Relaxed structures: Ni3Co4Al

In Ni3Co4Al, a fraction x of the Al atoms was replaced by Ru. Every composition used one cell of 16 atoms with 2 of these sites, and the atoms and the lattice relaxed.

Ni3Co4Al (P4/mmm), spin-polarized, relaxed in PBEsol (VASP):
{"group": "P4/mmm", "cell": {"a": 3.447, "c": 7.189}, "sites": [["Al", "1d", 0.5, 0.5, 0.5], ["Co", "4i", 0, 0.5, 0.2423], ["Ni", "1a", 0, 0, 0], ["Ni", "1b", 0, 0, 0.5], ["Ni", "1c", 0.5, 0.5, 0]]}

Ni6Co8AlRu (I4/mmm), spin-polarized, relaxed in r2SCAN (VASP) (doubtful):
{"group": "I4/mmm", "cell": {"a": 4.914, "c": 14.659}, "sites": [["Al", "2a", 0, 0, 0], ["Co", "16m", 0.2496, 0.2496, 0.3713], ["Ni", "4c", 0, 0.5, 0], ["Ni", "4d", 0, 0.5, 0.25], ["Ni", "4e", 0, 0, 0.2522], ["Ru", "2b", 0, 0, 0.5]]}

Ni3Co4Ru (P4/mmm), spin-polarized, relaxed in PBEsol (VASP):
{"group": "P4/mmm", "cell": {"a": 3.502, "c": 6.989}, "sites": [["Co", "4i", 0, 0.5, 0.2464], ["Ni", "1a", 0, 0, 0], ["Ni", "1b", 0, 0, 0.5], ["Ni", "1c", 0.5, 0.5, 0], ["Ru", "1d", 0.5, 0.5, 0.5]]}
